Relaxed structures: MgCdSe2

Films of MgCdSe2 with (11-20) faces were cut to different thicknesses. Each has the bulk's composition, and bare surfaces. The in-plane lattice was held at the bulk's, and all atoms relaxed.

The (11-20) surface of MgCdSe2 (P3m1), 4.3 Å film, relaxed in PBEsol (VASP):
16
Lattice="13.8067 0 0 0 7.3894 0 0 0 15.1301" pbc="T T F"
Se 0.994 3.713 6.239
Se 4.495 6.217 6.252
Se 11.28 6.195 6.334
Se 7.886 3.586 6.376
Cd 3.366 4.082 7.179
Mg 10.192 4.117 7.22
Mg 6.771 5.679 7.187
Cd 13.672 5.821 7.215
Mg 10.192 0.422 7.91
Mg 6.771 1.985 7.943
Cd 13.672 2.127 7.915
Cd 3.366 0.388 7.951
Se 11.28 2.5 8.796
Se 7.886 7.281 8.754
Se 0.994 0.018 8.891
Se 4.495 2.522 8.878

The (11-20) surface of MgCdSe2 (P3m1), 6.4 Å film, relaxed in PBEsol (VASP):
24
Lattice="13.8067 0 0 0 7.3894 0 0 0 17.2603" pbc="T T F"
Se 0.885 3.509 6.302
Se 4.407 6.355 6.291
Se 7.784 3.553 6.399
Se 11.15 6.298 6.394
Mg 10.174 4.047 6.894
Cd 3.31 4.12 6.885
Cd 13.593 5.745 6.916
Mg 6.78 5.788 6.877
Cd 0.167 2.498 8.63
Se 4.471 2.527 8.63
Mg 7.103 2.478 8.63
Se 11.249 2.499 8.63
Se 0.986 7.339 8.63
Cd 3.702 7.344 8.63
Se 7.836 7.337 8.63
Mg 10.475 7.377 8.63
Cd 13.593 5.745 10.344
Mg 10.174 4.047 10.366
Cd 3.31 4.12 10.375
Mg 6.78 5.788 10.384
Se 7.784 3.553 10.862
Se 11.15 6.298 10.866
Se 0.885 3.509 10.959
Se 4.407 6.355 10.969

The (11-20) surface of MgCdSe2 (P3m1), 8.5 Å film, relaxed in PBEsol (VASP):
32
Lattice="13.8067 0 0 0 7.3894 0 0 0 19.3904" pbc="T T F"
Se 0.887 3.567 6.249
Se 4.403 6.299 6.242
Se 7.767 3.592 6.378
Se 11.142 6.26 6.362
Cd 3.278 4.125 7.002
Cd 13.552 5.731 7.027
Mg 10.107 4.092 7.065
Mg 6.71 5.751 7.057
Cd 3.603 0.002 8.462
Mg 10.447 0.015 8.514
Mg 7.059 2.433 8.509
Cd 0.089 2.473 8.474
Se 4.458 2.507 8.686
Se 11.221 2.487 8.704
Se 7.84 7.349 8.704
Se 0.939 7.358 8.68
Se 0.939 3.664 10.71
Se 7.84 3.654 10.687
Se 4.458 6.202 10.704
Se 11.221 6.182 10.686
Cd 3.603 3.697 10.928
Mg 10.447 3.71 10.877
Mg 7.059 6.128 10.882
Cd 0.089 6.167 10.917
Mg 10.107 0.397 12.326
Mg 6.71 2.056 12.333
Cd 3.278 0.43 12.389
Cd 13.552 2.036 12.364
Se 11.142 2.565 13.028
Se 7.767 7.287 13.012
Se 4.403 2.605 13.149
Se 0.887 7.262 13.141

The (11-20) surface of MgCdSe2 (P3m1), 10.7 Å film, relaxed in PBEsol (VASP):
40
Lattice="13.8067 0 0 0 7.3894 0 0 0 21.5206" pbc="T T F"
Se 0.852 3.537 6.261
Se 4.37 6.327 6.258
Se 7.731 3.577 6.417
Se 11.105 6.281 6.4
Cd 3.251 4.133 6.94
Mg 10.084 4.089 7.023
Cd 13.524 5.718 6.975
Mg 6.689 5.76 7.009
Cd 0.082 2.477 8.525
Cd 3.607 7.37 8.53
Mg 10.427 0.003 8.586
Se 4.445 2.496 8.596
Mg 7.047 2.459 8.591
Se 11.214 2.473 8.635
Se 0.937 7.363 8.596
Se 7.824 7.37 8.634
Se 0.905 3.66 10.76
Cd 3.559 3.698 10.76
Se 7.838 3.676 10.76
Mg 10.435 3.688 10.76
Cd 0.041 6.167 10.76
Se 4.461 6.191 10.76
Mg 7.057 6.151 10.76
Se 11.183 6.173 10.76
Mg 10.427 0.003 12.934
Se 4.445 2.496 12.925
Mg 7.047 2.459 12.93
Se 11.214 2.473 12.885
Se 0.937 7.363 12.924
Se 7.824 7.37 12.887
Cd 0.082 2.477 12.995
Cd 3.607 7.37 12.991
Mg 10.084 4.089 14.497
Cd 13.524 5.718 14.545
Mg 6.689 5.76 14.512
Cd 3.251 4.133 14.581
Se 7.731 3.577 15.104
Se 11.105 6.281 15.121
Se 0.852 3.537 15.259
Se 4.37 6.327 15.263
